Computed properties of Rh4Bi3PS4 (R3)

This crystal was built from RhBiS (P213) by replacing 25% of the Bi by P in an ordered pattern.

Method
The geometry is from HSE06 (VASP, 450 eV cutoff) under symmetry constraints. Values from r2SCAN (VASP) and the machine-learned potential MACE-MPA-0+D3(BJ) follow a separate relaxation.

Computing times, on virtual CPUs of a shared Intel Xeon server
Method | k-points | One run
HSE06 (VASP) | 2×2×2 | 6.6 min on 6 CPUs
r2SCAN (VASP) | 4×4×4 | 3.7 min on 1 CPU
SCAN+rVV10 (VASP) | 4×4×4 | 6.3 min on 1 CPU
mBJ (VASP) | 4×4×4 | 15 min on 1 CPU
PBE0 (VASP) | 3×3×3 | 6.8 min on 16 CPUs
MACE-MPA-0+D3(BJ) | n/a | under 1 s on 1 CPU
One run is the wall time to compute the 12-atom cell from scratch, at fixed geometry with those k-points, plus any analysis of its bands, orbitals and charges, which differs between methods. Semilocal runs correct the energies, forces and stresses of HSE06 (VASP) for a coarse k-mesh, and a single run's time leaves them out.

Spin-orbit coupling is left out of the properties listed below, though the crystal holds Bi. The formation energy's elemental references include orthorhombic P and the S8 molecule. Optical values are for the mean permittivity over polarisations, from direct transitions, broadened by 0.1 eV or more, and lack excitons, local fields and phonons. They have a k-mesh of their own (6×6×6), which can leave them a few per cent off. For HSE06 they come from its own bands, often on a coarser mesh. The onset of absorption is not the band gap. In tests on known crystals, it was typically 23% too low in PBEsol and 8% too low in r2SCAN, but 9% too high with the hybrid HSE06. The HSE06 k-mesh is coarse, which can put its gap about 0.1 eV off.

Structure
Trigonal, R3 (No. 146, hexagonal axes), with a = 8.465 Å, c = 10.621 Å
S 3a (0, 0, 0.5986), 9b (0.2456, 0.2412, 0.1276)
Rh 3a (0, 0, 0.0178), 9b (0.1787, 0.3141, 0.3312)
P 3a (0, 0, 0.3856)
Bi 9b (0.4139, 0.0788, 0.2071)

Properties
Band gap (eV): HSE06 gives 1.04, r2SCAN gives 0.58
Formation energy (eV/atom): HSE06 gives −0.606, r2SCAN gives −0.515, MACE-MPA-0+D3(BJ) gives −0.558
Volume per atom (Å³): HSE06 gives 18.31, r2SCAN gives 18.77, MACE-MPA-0+D3(BJ) gives 18.34
Onset of strong absorption (10 per μm), in eV: HSE06 gives 1.60, r2SCAN gives 1.10

In HSE06 the gap is indirect. PBE0 typically makes a semiconductor's gap 0.5 eV too wide. The hybrid PBE0 in the program VASP disagrees on the band gap, giving 1.69 eV.

Stability
At 0 K, MACE-MPA-0+D3(BJ) finds no imaginary vibration at the zone centre. Its HSE06 energy of mixing from RhBiS and RhPS in the P213 structure is +77 meV/atom.